Relaxed structures: Ag2ZnGeS4

In Ag2ZnGeS4, a fraction x of the S atoms was replaced by Se. Every composition used one cell of 8 atoms with 4 of these sites, and the atoms and the lattice relaxed.

Ag2ZnGeSeS3 (Cm), relaxed in r2SCAN (our DFT code):
{"group": "Cm", "cell": {"a": 7.69, "b": 7.557, "c": 7.212, "beta": 122.07}, "sites": [["Ag", "4b", 0.4948, 0.2251, 0.4908], ["Ge", "2a", 0.0049, 0.5, 0.0038], ["S", "2a", 0.1401, 0.5, 0.795], ["S", "4b", 0.1109, 0.2602, 0.2219], ["Se", "2a", 0.1424, 0, 0.7685], ["Zn", "2a", 0.0012, 0, 0.0072]]}

Ag2ZnGeSe2S2 (C2), relaxed in PBEsol (our DFT code):
{"group": "C2", "cell": {"a": 13.211, "b": 5.43, "c": 5.477, "beta": 114.2}, "sites": [["Ag", "4c", 0.2493, 0, 0.7078], ["Ge", "2b", 0, 0.4937, 0.5], ["S", "4c", 0.1078, 0.2569, 0.364], ["Se", "4c", 0.1198, 0.7425, 0.8639], ["Zn", "2a", 0, 0.0077, 0]]}

Ag2ZnGeSe2S2 (C2), relaxed in HSE06 (our DFT code):
{"group": "C2", "cell": {"a": 13.483, "b": 5.497, "c": 5.511, "beta": 113.84}, "sites": [["Ag", "4c", 0.2498, 0.9996, 0.7159], ["Ge", "2b", 0, 0.492, 0.5], ["S", "4c", 0.1054, 0.2601, 0.3661], ["Se", "4c", 0.1153, 0.7393, 0.8558], ["Zn", "2a", 0, 0.0101, 0]]}

Ag2ZnGeSe2S2 (C2), relaxed in LDA (CP2K):
{"group": "C2", "cell": {"a": 13.093, "b": 5.376, "c": 5.43, "beta": 114.23}, "sites": [["Ag", "4c", 0.2492, 0.9997, 0.7081], ["Ge", "2b", 0, 0.4938, 0.5], ["S", "4c", 0.1075, 0.2573, 0.3639], ["Se", "4c", 0.12, 0.7424, 0.8642], ["Zn", "2a", 0, 0.0076, 0]]}
